Relaxed structures: NbWMo2Te8

In NbWMo2Te8, one Te atom in 32 (site 1 of 4) was replaced by S, Se or Bi. All runs used one cell of 48 atoms, in which the atoms and the lattice relaxed.

NbWMo2Te8 (P-6m2), relaxed in r2SCAN+rVV10 (our DFT code):
{"group": "P-6m2", "cell": {"a": 3.577, "c": 28.251}, "sites": [["Mo", "2h", "1/3", "2/3", 0.2498], ["Nb", "1a", 0, 0, 0], ["Te", "2g", 0, 0, 0.1868], ["Te", "2g", 0, 0, 0.3129], ["Te", "2h", "1/3", "2/3", 0.0659], ["Te", "2h", "1/3", "2/3", 0.4368], ["W", "1b", 0, 0, 0.5]]}

NbWMo2Te8 (P-6m2), relaxed in SCAN+rVV10 (VASP):
{"group": "P-6m2", "cell": {"a": 3.539, "c": 28.375}, "sites": [["Mo", "2h", "1/3", "2/3", 0.2501], ["Nb", "1a", 0, 0, 0], ["Te", "2g", 0, 0, 0.1872], ["Te", "2g", 0, 0, 0.313], ["Te", "2h", "1/3", "2/3", 0.066], ["Te", "2h", "1/3", "2/3", 0.4371], ["W", "1b", 0, 0, 0.5]]}

S substituting for Te (site 1 of 4) in NbWMo2Te8 (P-6m2), 1 in 32, relaxed in r2SCAN+rVV10 (our DFT code):
{"group": "P3m1", "cell": {"a": 7.129, "c": 28.206}, "sites": [["Mo", "1c", "2/3", "1/3", 0.2521], ["Mo", "1c", "2/3", "1/3", 0.7498], ["Mo", "3d", 0.1602, 0.3204, 0.2521], ["Mo", "3d", 0.1666, 0.3333, 0.7497], ["Nb", "1a", 0, 0, 0.0003], ["Nb", "3d", 0.5054, 0.0108, 0.0003], ["S", "1a", 0, 0, 0.3021], ["Te", "1a", 0, 0, 0.1852], ["Te", "1a", 0, 0, 0.6864], ["Te", "1a", 0, 0, 0.8131], ["Te", "1c", "2/3", "1/3", 0.0687], ["Te", "1c", "2/3", "1/3", 0.4358], ["Te", "1c", "2/3", "1/3", 0.5624], ["Te", "1c", "2/3", "1/3", 0.9322], ["Te", "3d", 0.0002, 0.5001, 0.813], ["Te", "3d", 0.0009, 0.5005, 0.3151], ["Te", "3d", 0.0018, 0.5009, 0.1896], ["Te", "3d", 0.1661, 0.3322, 0.4356], ["Te", "3d", 0.1669, 0.3337, 0.5626], ["Te", "3d", 0.1671, 0.3342, 0.9349], ["Te", "3d", 0.1672, 0.3344, 0.0658], ["Te", "3d", 0.5, 0.0001, 0.6864], ["W", "1a", 0, 0, 0.4993], ["W", "3d", 0.0005, 0.5003, 0.499]]}

S substituting for Te (site 1 of 4) in NbWMo2Te8 (P-6m2), 1 in 32, relaxed in rVV10 (our DFT code):
{"group": "P3m1", "cell": {"a": 7.235, "c": 28.322}, "sites": [["Mo", "1c", "2/3", "1/3", 0.2525], ["Mo", "1c", "2/3", "1/3", 0.7494], ["Mo", "3d", 0.1599, 0.3199, 0.2525], ["Mo", "3d", 0.1667, 0.3333, 0.7494], ["Nb", "1a", 0, 0, 0.0004], ["Nb", "3d", 0.0007, 0.5003, 0.0004], ["S", "1a", 0, 0, 0.303], ["Te", "1a", 0, 0, 0.1846], ["Te", "1a", 0, 0, 0.6852], ["Te", "1a", 0, 0, 0.8136], ["Te", "1c", "2/3", "1/3", 0.0675], ["Te", "1c", "2/3", "1/3", 0.4348], ["Te", "1c", "2/3", "1/3", 0.5632], ["Te", "1c", "2/3", "1/3", 0.9336], ["Te", "3d", 0.001, 0.5005, 0.3163], ["Te", "3d", 0.0017, 0.5009, 0.1891], ["Te", "3d", 0.166, 0.332, 0.4346], ["Te", "3d", 0.1667, 0.3333, 0.9334], ["Te", "3d", 0.1668, 0.3335, 0.0674], ["Te", "3d", 0.1669, 0.3337, 0.5634], ["Te", "3d", 0.5, 0, 0.8136], ["Te", "3d", 0.5, 0, 0.6853], ["W", "1a", 0, 0, 0.4992], ["W", "3d", 0.0007, 0.5003, 0.4989]]}

Se substituting for Te (site 1 of 4) in NbWMo2Te8 (P-6m2), 1 in 32, relaxed in r2SCAN+rVV10 (our DFT code):
{"group": "P3m1", "cell": {"a": 7.139, "c": 28.192}, "sites": [["Mo", "1c", "2/3", "1/3", 0.2515], ["Mo", "1c", "2/3", "1/3", 0.7497], ["Mo", "3d", 0.1631, 0.3261, 0.2515], ["Mo", "3d", 0.1666, 0.3333, 0.7497], ["Nb", "1a", 0, 0, 0.0004], ["Nb", "3d", 0.5052, 0.0103, 0.0003], ["Se", "1a", 0, 0, 0.3073], ["Te", "1a", 0, 0, 0.1862], ["Te", "1a", 0, 0, 0.6864], ["Te", "1a", 0, 0, 0.813], ["Te", "1c", "2/3", "1/3", 0.0685], ["Te", "1c", "2/3", "1/3", 0.4359], ["Te", "1c", "2/3", "1/3", 0.5625], ["Te", "1c", "2/3", "1/3", 0.9323], ["Te", "3d", 0.0001, 0.5001, 0.813], ["Te", "3d", 0.0004, 0.5002, 0.3145], ["Te", "3d", 0.0013, 0.5006, 0.1887], ["Te", "3d", 0.1662, 0.3325, 0.4357], ["Te", "3d", 0.1668, 0.3336, 0.5626], ["Te", "3d", 0.1671, 0.3342, 0.9349], ["Te", "3d", 0.1672, 0.3343, 0.0658], ["Te", "3d", 0.5, 0.0001, 0.6864], ["W", "1a", 0, 0, 0.4994], ["W", "3d", 0.0004, 0.5002, 0.4991]]}

Se substituting for Te (site 1 of 4) in NbWMo2Te8 (P-6m2), 1 in 32, relaxed in rVV10 (our DFT code):
{"group": "P3m1", "cell": {"a": 7.245, "c": 28.298}, "sites": [["Mo", "1c", "2/3", "1/3", 0.2517], ["Mo", "1c", "2/3", "1/3", 0.7495], ["Mo", "3d", 0.163, 0.326, 0.2518], ["Mo", "3d", 0.1666, 0.3333, 0.7495], ["Nb", "1a", 0, 0, 0.0004], ["Nb", "3d", 0.5025, 0.005, 0.0004], ["Se", "1a", 0, 0, 0.3084], ["Te", "1a", 0, 0, 0.1856], ["Te", "1a", 0, 0, 0.6853], ["Te", "1a", 0, 0, 0.8137], ["Te", "1c", "2/3", "1/3", 0.0684], ["Te", "1c", "2/3", "1/3", 0.4349], ["Te", "1c", "2/3", "1/3", 0.5633], ["Te", "1c", "2/3", "1/3", 0.9325], ["Te", "3d", 0.0001, 0.5, 0.8136], ["Te", "3d", 0.0003, 0.5002, 0.3156], ["Te", "3d", 0.0014, 0.5007, 0.1881], ["Te", "3d", 0.1662, 0.3323, 0.4347], ["Te", "3d", 0.1668, 0.3337, 0.5635], ["Te", "3d", 0.167, 0.3339, 0.9338], ["Te", "3d", 0.167, 0.3339, 0.067], ["Te", "3d", 0.5, 0, 0.6854], ["W", "1a", 0, 0, 0.4993], ["W", "3d", 0.0006, 0.5003, 0.499]]}

Bi substituting for Te (site 1 of 4) in NbWMo2Te8 (P-6m2), 1 in 32, relaxed in r2SCAN+rVV10 (our DFT code):
{"group": "P3m1", "cell": {"a": 7.171, "c": 27.964}, "sites": [["Bi", "1a", 0, 0, 0.3194], ["Mo", "1c", "2/3", "1/3", 0.2509], ["Mo", "1c", "2/3", "1/3", 0.75], ["Mo", "3d", 0.1667, 0.3335, 0.75], ["Mo", "3d", 0.1677, 0.3354, 0.2501], ["Nb", "1a", 0, 0, 0.0011], ["Nb", "3d", 0.0162, 0.5081, 0.0012], ["Te", "1a", 0, 0, 0.1884], ["Te", "1a", 0, 0, 0.6865], ["Te", "1a", 0, 0, 0.8135], ["Te", "1c", "2/3", "1/3", 0.0643], ["Te", "1c", "2/3", "1/3", 0.4342], ["Te", "1c", "2/3", "1/3", 0.5617], ["Te", "1c", "2/3", "1/3", 0.9377], ["Te", "3d", 0, 0.5, 0.6864], ["Te", "3d", 0.0004, 0.5002, 0.3137], ["Te", "3d", 0.1659, 0.3318, 0.0684], ["Te", "3d", 0.166, 0.332, 0.9338], ["Te", "3d", 0.1665, 0.333, 0.4343], ["Te", "3d", 0.1667, 0.3334, 0.5617], ["Te", "3d", 0.5001, 0.0003, 0.8136], ["Te", "3d", 0.5005, 0.001, 0.187], ["W", "1a", 0, 0, 0.4979], ["W", "3d", 0.5, 0.0001, 0.4978]]}

Bi substituting for Te (site 1 of 4) in NbWMo2Te8 (P-6m2), 1 in 32, relaxed in rVV10 (our DFT code):
{"group": "P3m1", "cell": {"a": 7.279, "c": 28.118}, "sites": [["Bi", "1a", 0, 0, 0.3202], ["Mo", "1c", "2/3", "1/3", 0.2503], ["Mo", "1c", "2/3", "1/3", 0.7501], ["Mo", "3d", 0.1668, 0.3335, 0.7502], ["Mo", "3d", 0.1676, 0.3353, 0.2496], ["Nb", "1a", 0, 0, 0.0006], ["Nb", "3d", 0.0137, 0.5068, 0.0006], ["Te", "1a", 0, 0, 0.1872], ["Te", "1a", 0, 0, 0.6858], ["Te", "1a", 0, 0, 0.8143], ["Te", "1c", "2/3", "1/3", 0.0649], ["Te", "1c", "2/3", "1/3", 0.4343], ["Te", "1c", "2/3", "1/3", 0.5634], ["Te", "1c", "2/3", "1/3", 0.9361], ["Te", "3d", 0, 0.5, 0.6858], ["Te", "3d", 0.0003, 0.5001, 0.314], ["Te", "3d", 0.166, 0.332, 0.0684], ["Te", "3d", 0.1661, 0.3322, 0.9327], ["Te", "3d", 0.1665, 0.3331, 0.4344], ["Te", "3d", 0.1667, 0.3334, 0.5634], ["Te", "3d", 0.5002, 0.0003, 0.8144], ["Te", "3d", 0.5004, 0.0008, 0.1857], ["W", "1a", 0, 0, 0.4988], ["W", "3d", 0.5001, 0.0002, 0.4988]]}
